Relaxed structures: Mg5Y

One point defect at a time was put into Mg5Y: Mg vacancy (next to 10 Mg and 2 Y); Y vacancy. The perfect cell has 24 atoms. Its lattice was held, and the atoms relaxed.

Mg5Y (R32), relaxed in r2SCAN (our DFT code):
{"group": "R32", "cell": {"a": 5.597, "c": 16.522}, "sites": [["Mg", "6c", 0, 0, 0.3358], ["Mg", "9e", 0, 0.6646, 0.5], ["Y", "3a", 0, 0, 0]]}

Mg5Y (R32), relaxed in r2SCAN-L (VASP):
{"group": "R32", "cell": {"a": 5.545, "c": 16.351}, "sites": [["Mg", "6c", 0, 0, 0.3372], ["Mg", "9e", 0, 0.6614, 0.5], ["Y", "3a", 0, 0, 0]]}

A neutral Mg vacancy (next to 10 Mg and 2 Y) in Mg5Y (R32), 24-atom cell, relaxed in r2SCAN (our DFT code):
23
Lattice="5.5972 3.2315 -5.5074 0 -6.4631 -5.5074 -5.5972 3.2315 -5.5074" pbc="T T T"
Mg -2.757 -1.657 -11.057
Mg 2.832 -1.567 -11.069
Mg 0.08 -0.017 -11.088
Mg -0.002 3.219 -11.073
Y -2.751 1.53 -10.886
Mg -1.866 -3.253 -8.316
Mg 3.69 -3.195 -8.266
Mg -4.699 -1.601 -8.315
Mg 3.629 0 -8.261
Mg 0.844 1.621 -8.343
Mg 3.69 3.195 -8.256
Mg 0.918 4.854 -8.28
Mg 0.918 -4.854 -8.242
Mg 0.844 -1.621 -8.179
Mg -4.699 1.601 -8.207
Mg -1.866 3.253 -8.207
Y -2.751 -1.53 -5.636
Mg 2.832 1.567 -5.454
Mg -2.757 1.657 -5.465
Y -5.594 3.232 -5.507
Y 0.078 3.232 -5.507
Mg -0.002 -3.219 -5.45
Mg 0.08 0.017 -5.434

A neutral Mg vacancy (next to 10 Mg and 2 Y) in Mg5Y (R32), 24-atom cell, relaxed in PBEsol (our DFT code):
23
Lattice="5.5641 3.2124 -5.4747 0 -6.4248 -5.4747 -5.5641 3.2124 -5.4747" pbc="T T T"
Mg 0.905 -1.596 -13.7
Mg -2.743 -1.638 -10.988
Mg 2.813 -1.566 -11.008
Mg 0.063 -0.017 -10.981
Mg -0.005 3.201 -11.009
Y -2.749 1.538 -10.837
Mg -1.848 -3.206 -8.268
Mg -4.65 -1.592 -8.265
Mg 0.847 1.613 -8.282
Mg 3.681 -3.172 -8.213
Mg 3.605 0 -8.212
Mg -4.65 1.592 -8.159
Mg -1.848 3.206 -8.156
Mg 3.681 3.172 -8.211
Mg 0.847 -1.613 -8.142
Y -2.749 -1.538 -5.587
Y -5.558 3.212 -5.475
Y 0.069 3.212 -5.475
Mg -0.005 -3.201 -5.415
Mg 0.063 0.017 -5.443
Mg -2.743 1.638 -5.436
Mg 2.813 1.566 -5.416
Mg 0.905 1.596 -2.724

A neutral Y vacancy in Mg5Y (R32), 24-atom cell, relaxed in r2SCAN (our DFT code):
{"group": "R32", "cell": {"a": 11.194, "c": 16.522}, "sites": [["Mg", "6c", 0, 0, 0.3345], ["Mg", "9e", 0, 0.1684, 0.5], ["Mg", "9e", 0, 0.6699, 0.5], ["Mg", "18f", 0.0038, 0.1682, 0.834], ["Mg", "18f", 0.0116, 0.5073, 0.6657], ["Y", "9d", 0, 0.4986, 0]]}

A neutral Y vacancy in Mg5Y (R32), 24-atom cell, relaxed in PBEsol (our DFT code):
{"group": "R32", "cell": {"a": 11.128, "c": 16.424}, "sites": [["Mg", "6c", 0, 0, 0.3351], ["Mg", "9e", 0, 0.1691, 0.5], ["Mg", "9e", 0, 0.6704, 0.5], ["Mg", "18f", 0.0029, 0.1673, 0.8337], ["Mg", "18f", 0.0113, 0.5071, 0.6653], ["Y", "9d", 0, 0.4986, 0]]}

A neutral Y vacancy in Mg5Y (R32), 24-atom cell, relaxed in r2SCAN-L (VASP):
{"group": "R32", "cell": {"a": 11.089, "c": 16.351}, "sites": [["Mg", "6c", 0, 0, 0.3371], ["Mg", "9e", 0, 0.1705, 0.5], ["Mg", "9e", 0, 0.671, 0.5], ["Mg", "18f", 0.0061, 0.1689, 0.8326], ["Mg", "18f", 0.0123, 0.5068, 0.6667], ["Y", "9d", 0, 0.4996, 0]]}
